Relaxed structures: BaAg2S2

In BaAg2S2, every Ba atom was replaced by Ca, Sr or Pb. Each began in the structure of BaAg2S2, and the atoms and the lattice relaxed within its symmetry.

BaAg2S2 (P-3m1), relaxed in r2SCAN (VASP):
{"group": "P-3m1", "cell": {"a": 4.381, "c": 7.238}, "sites": [["Ag", "2d", "1/3", "2/3", 0.3759], ["Ba", "1a", 0, 0, 0], ["S", "2d", "1/3", "2/3", 0.7438]]}

BaAg2S2 (P-3m1), relaxed in LDA (GPAW):
{"group": "P-3m1", "cell": {"a": 4.256, "c": 7.073}, "sites": [["Ag", "2d", "1/3", "2/3", 0.371], ["Ba", "1a", 0, 0, 0], ["S", "2d", "1/3", "2/3", 0.7388]]}

BaAg2S2 (P-3m1), relaxed in revTPSS (VASP):
{"group": "P-3m1", "cell": {"a": 4.363, "c": 7.184}, "sites": [["Ag", "2d", "1/3", "2/3", 0.3798], ["Ba", "1a", 0, 0, 0], ["S", "2d", "1/3", "2/3", 0.7451]]}

BaAg2S2 (P-3m1), relaxed in WC (SIESTA):
{"group": "P-3m1", "cell": {"a": 4.335, "c": 7.132}, "sites": [["Ag", "2d", "1/3", "2/3", 0.3736], ["Ba", "1a", 0, 0, 0], ["S", "2d", "1/3", "2/3", 0.744]]}

CaAg2S2 (P-3m1), relaxed in LDA (GPAW):
{"group": "P-3m1", "cell": {"a": 4.081, "c": 6.635}, "sites": [["Ag", "2d", "1/3", "2/3", 0.3762], ["Ca", "1a", 0, 0, 0], ["S", "2d", "1/3", "2/3", 0.773]]}

CaAg2S2 (P-3m1), relaxed in revTPSS (VASP):
{"group": "P-3m1", "cell": {"a": 4.172, "c": 6.805}, "sites": [["Ag", "2d", "1/3", "2/3", 0.3844], ["Ca", "1a", 0, 0, 0], ["S", "2d", "1/3", "2/3", 0.7756]]}

CaAg2S2 (P-3m1), relaxed in WC (SIESTA):
{"group": "P-3m1", "cell": {"a": 4.152, "c": 6.727}, "sites": [["Ag", "2d", "1/3", "2/3", 0.3749], ["Ca", "1a", 0, 0, 0], ["S", "2d", "1/3", "2/3", 0.7756]]}

SrAg2S2 (P-3m1), relaxed in LDA (GPAW):
{"group": "P-3m1", "cell": {"a": 4.171, "c": 6.82}, "sites": [["Ag", "2d", "1/3", "2/3", 0.3738], ["S", "2d", "1/3", "2/3", 0.7566], ["Sr", "1a", 0, 0, 0]]}

SrAg2S2 (P-3m1), relaxed in revTPSS (VASP):
{"group": "P-3m1", "cell": {"a": 4.272, "c": 6.972}, "sites": [["Ag", "2d", "1/3", "2/3", 0.3831], ["S", "2d", "1/3", "2/3", 0.7609], ["Sr", "1a", 0, 0, 0]]}

SrAg2S2 (P-3m1), relaxed in WC (SIESTA):
{"group": "P-3m1", "cell": {"a": 4.248, "c": 6.901}, "sites": [["Ag", "2d", "1/3", "2/3", 0.3741], ["S", "2d", "1/3", "2/3", 0.7598], ["Sr", "1a", 0, 0, 0]]}

PbAg2S2 (P-3m1), relaxed in r2SCAN (VASP):
{"group": "P-3m1", "cell": {"a": 4.259, "c": 7.083}, "sites": [["Ag", "2d", "1/3", "2/3", 0.3811], ["Pb", "1a", 0, 0, 0], ["S", "2d", "1/3", "2/3", 0.7599]]}

PbAg2S2 (P-3m1), relaxed in LDA (GPAW):
{"group": "P-3m1", "cell": {"a": 4.149, "c": 6.906}, "sites": [["Ag", "2d", "1/3", "2/3", 0.3798], ["Pb", "1a", 0, 0, 0], ["S", "2d", "1/3", "2/3", 0.7578]]}

PbAg2S2 (P-3m1), relaxed in revTPSS (VASP):
{"group": "P-3m1", "cell": {"a": 4.252, "c": 6.999}, "sites": [["Ag", "2d", "1/3", "2/3", 0.3816], ["Pb", "1a", 0, 0, 0], ["S", "2d", "1/3", "2/3", 0.7601]]}

PbAg2S2 (P-3m1), relaxed in HSE06 (VASP):
{"group": "P-3m1", "cell": {"a": 4.279, "c": 7.051}, "sites": [["Ag", "2d", "1/3", "2/3", 0.376], ["Pb", "1a", 0, 0, 0], ["S", "2d", "1/3", "2/3", 0.7598]]}

PbAg2S2 (P-3m1), relaxed in WC (SIESTA):
{"group": "P-3m1", "cell": {"a": 4.234, "c": 6.997}, "sites": [["Ag", "2d", "1/3", "2/3", 0.378], ["Pb", "1a", 0, 0, 0], ["S", "2d", "1/3", "2/3", 0.7587]]}

PbAg2S2 (P-3m1), held on the lattice of BaAg2S2, relaxed in r2SCAN (VASP):
{"group": "P-3m1", "cell": {"a": 4.381, "c": 7.238}, "sites": [["Ag", "2d", "1/3", "2/3", 0.3836], ["Pb", "1a", 0, 0, 0], ["S", "2d", "1/3", "2/3", 0.7584]]}

PbAg2S2 (P-3m1), held on the lattice of BaAg2S2, relaxed in PBEsol (VASP):
{"group": "P-3m1", "cell": {"a": 4.3, "c": 7.12}, "sites": [["Ag", "2d", "1/3", "2/3", 0.3795], ["Pb", "1a", 0, 0, 0], ["S", "2d", "1/3", "2/3", 0.755]]}

PbAg2S2 (P-3m1), held on the lattice of BaAg2S2, relaxed in LDA (GPAW):
{"group": "P-3m1", "cell": {"a": 4.256, "c": 7.073}, "sites": [["Ag", "2d", "1/3", "2/3", 0.3821], ["Pb", "1a", 0, 0, 0], ["S", "2d", "1/3", "2/3", 0.7551]]}

PbAg2S2 (P-3m1), held on the lattice of BaAg2S2, relaxed in revTPSS (VASP):
{"group": "P-3m1", "cell": {"a": 4.363, "c": 7.184}, "sites": [["Ag", "2d", "1/3", "2/3", 0.3859], ["Pb", "1a", 0, 0, 0], ["S", "2d", "1/3", "2/3", 0.7585]]}

PbAg2S2 (P-3m1), held on the lattice of BaAg2S2, relaxed in HSE06 (VASP):
{"group": "P-3m1", "cell": {"a": 4.393, "c": 7.227}, "sites": [["Ag", "2d", "1/3", "2/3", 0.3769], ["Pb", "1a", 0, 0, 0], ["S", "2d", "1/3", "2/3", 0.7583]]}

PbAg2S2 (P-3m1), held on the lattice of BaAg2S2, relaxed in WC (SIESTA):
{"group": "P-3m1", "cell": {"a": 4.335, "c": 7.133}, "sites": [["Ag", "2d", "1/3", "2/3", 0.3795], ["Pb", "1a", 0, 0, 0], ["S", "2d", "1/3", "2/3", 0.7569]]}
